Relaxed structures: MgAuSb

The amount of Sn in strained MgAuSb was varied, by putting it in place of one Sb atom in cells of 24 and 12 atoms. In each cell the atoms and the lattice normal to the strained plane relaxed.

MgAuSb (I-4m2), under -2% of biaxial strain in the (001) plane, relaxed in r2SCAN+D3(BJ) (VASP):
{"group": "I-4m2", "cell": {"a": 4.47, "c": 6.569}, "sites": [["Au", "2c", 0, 0.5, 0.25], ["Mg", "2b", 0, 0, 0.5], ["Sb", "2a", 0, 0, 0]]}

MgAuSb (I-4m2), under -2% of biaxial strain in the (001) plane, relaxed in vdW-DF (SIESTA) (doubtful: it relaxed to a cell whose proportions differ from the given one's by over 8%):
{"group": "I-4m2", "cell": {"a": 4.47, "c": 7.249}, "sites": [["Au", "2c", 0, 0.5, 0.25], ["Mg", "2b", 0, 0, 0.5], ["Sb", "2a", 0, 0, 0]]}

Sn substituting for Sb in MgAuSb (I-4m2), under -2% of biaxial strain in the (001) plane, 12.5% Sn, relaxed in PBEsol (VASP):
{"group": "I-4m2", "cell": {"a": 8.94, "c": 13.169}, "sites": [["Au", "8i", 0, 0.2479, 0.8765], ["Au", "8i", 0, 0.2497, 0.3746], ["Mg", "2c", 0, 0.5, 0.25], ["Mg", "2d", 0, 0.5, 0.75], ["Mg", "4e", 0, 0, 0.2465], ["Mg", "8g", 0.2477, 0.2477, 0], ["Sb", "2b", 0, 0, 0.5], ["Sb", "4f", 0, 0.5, 0.5003], ["Sb", "8h", 0.2486, 0.2514, 0.75], ["Sn", "2a", 0, 0, 0]]}

Sn substituting for Sb in MgAuSb (I-4m2), under -2% of biaxial strain in the (001) plane, 12.5% Sn, relaxed in vdW-DF (SIESTA) (doubtful: it relaxed to a cell whose proportions differ from the given one's by over 8%):
{"group": "I-4m2", "cell": {"a": 8.94, "c": 14.395}, "sites": [["Au", "8i", 0, 0.2465, 0.8788], ["Au", "8i", 0, 0.2487, 0.3729], ["Mg", "2c", 0, 0.5, 0.25], ["Mg", "2d", 0, 0.5, 0.75], ["Mg", "4e", 0, 0, 0.2445], ["Mg", "8g", 0.2499, 0.2499, 0.5], ["Sb", "2b", 0, 0, 0.5], ["Sb", "4f", 0, 0.5, 0.002], ["Sb", "8h", 0.2469, 0.2531, 0.75], ["Sn", "2a", 0, 0, 0]]}

Sn substituting for Sb in MgAuSb (I-4m2), under -2% of biaxial strain in the (001) plane, 25% Sn, relaxed in PBEsol (VASP):
{"group": "I-42m", "cell": {"a": 6.322, "c": 13.124}, "sites": [["Au", "8i", 0.249, 0.249, 0.8759], ["Mg", "4c", 0, 0.5, 0], ["Mg", "4e", 0, 0, 0.248], ["Sb", "2b", 0, 0, 0.5], ["Sb", "4d", 0, 0.5, 0.25], ["Sn", "2a", 0, 0, 0]]}

Sn substituting for Sb in MgAuSb (I-4m2), under -2% of biaxial strain in the (001) plane, 25% Sn, relaxed in r2SCAN+D3(BJ) (VASP):
{"group": "I-42m", "cell": {"a": 6.322, "c": 13.033}, "sites": [["Au", "8i", 0.2482, 0.2482, 0.8763], ["Mg", "4c", 0, 0.5, 0], ["Mg", "4e", 0, 0, 0.2483], ["Sb", "2b", 0, 0, 0.5], ["Sb", "4d", 0, 0.5, 0.25], ["Sn", "2a", 0, 0, 0]]}

Sn substituting for Sb in MgAuSb (I-4m2), under -2% of biaxial strain in the (001) plane, 25% Sn, relaxed in vdW-DF (SIESTA) (doubtful: it relaxed to a cell whose proportions differ from the given one's by over 8%):
{"group": "I-42m", "cell": {"a": 6.322, "c": 14.308}, "sites": [["Au", "8i", 0.2464, 0.2464, 0.8768], ["Mg", "4c", 0, 0.5, 0], ["Mg", "4e", 0, 0, 0.2492], ["Sb", "2b", 0, 0, 0.5], ["Sb", "4d", 0, 0.5, 0.25], ["Sn", "2a", 0, 0, 0]]}
